Relaxed structures: PdCrSb2

The outermost plane of Sb on both faces of a (10-10) film of PdCrSb2 was replaced by Si, P or As. The film has 8 atoms in its cell. They relaxed, at the in-plane lattice that an earlier step gave it.

A (10-10) film of PdCrSb2, about 7 Å thick, spin-polarized, relaxed in PBEsol (Quantum ESPRESSO):
8
Lattice="4.0879 0 0 0 5.5183 0 0 0 18.8825" pbc="T T F"
Sb 0 1.217 6.599
Cr 2.044 2.652 7.672
Pd 2.044 5.478 7.839
Sb 0 4.053 8.73
Sb 2.044 1.465 10.153
Pd 0 0.041 11.044
Cr 0 2.866 11.211
Sb 2.044 4.301 12.284

A (10-10) film of PdCrSb2, about 7 Å thick, with Si for the outermost Sb, spin-polarized, relaxed in PBEsol (Quantum ESPRESSO):
8
Lattice="4.0879 0 0 0 5.5183 0 0 0 18.6882" pbc="T T F"
Si 0 1.139 7.127
Cr 2.044 2.575 7.532
Pd 2.044 5.485 7.702
Sb 0 3.992 8.583
Sb 2.044 1.526 10.106
Pd 0 0.034 10.986
Cr 0 2.943 11.156
Si 2.044 4.379 11.561

A (10-10) film of PdCrSb2, about 7 Å thick, with P for the outermost Sb, spin-polarized, relaxed in PBEsol (Quantum ESPRESSO):
8
Lattice="4.0879 0 0 0 5.5183 0 0 0 18.6882" pbc="T T F"
P 0 1.349 7.11
Cr 2.044 2.477 7.587
Pd 2.044 5.433 7.722
Sb 0 3.977 8.552
Sb 2.044 1.541 10.137
Pd 0 0.086 10.966
Cr 0 3.042 11.101
P 2.044 4.17 11.578

A (10-10) film of PdCrSb2, about 7 Å thick, with As for the outermost Sb, spin-polarized, relaxed in PBEsol (Quantum ESPRESSO):
8
Lattice="4.0879 0 0 0 5.5183 0 0 0 18.6882" pbc="T T F"
As 0 1.328 6.864
Cr 2.044 2.557 7.608
Pd 2.044 5.468 7.767
Sb 0 4.025 8.574
Sb 2.044 1.493 10.114
Pd 0 0.051 10.921
Cr 0 2.962 11.081
As 2.044 4.191 11.824
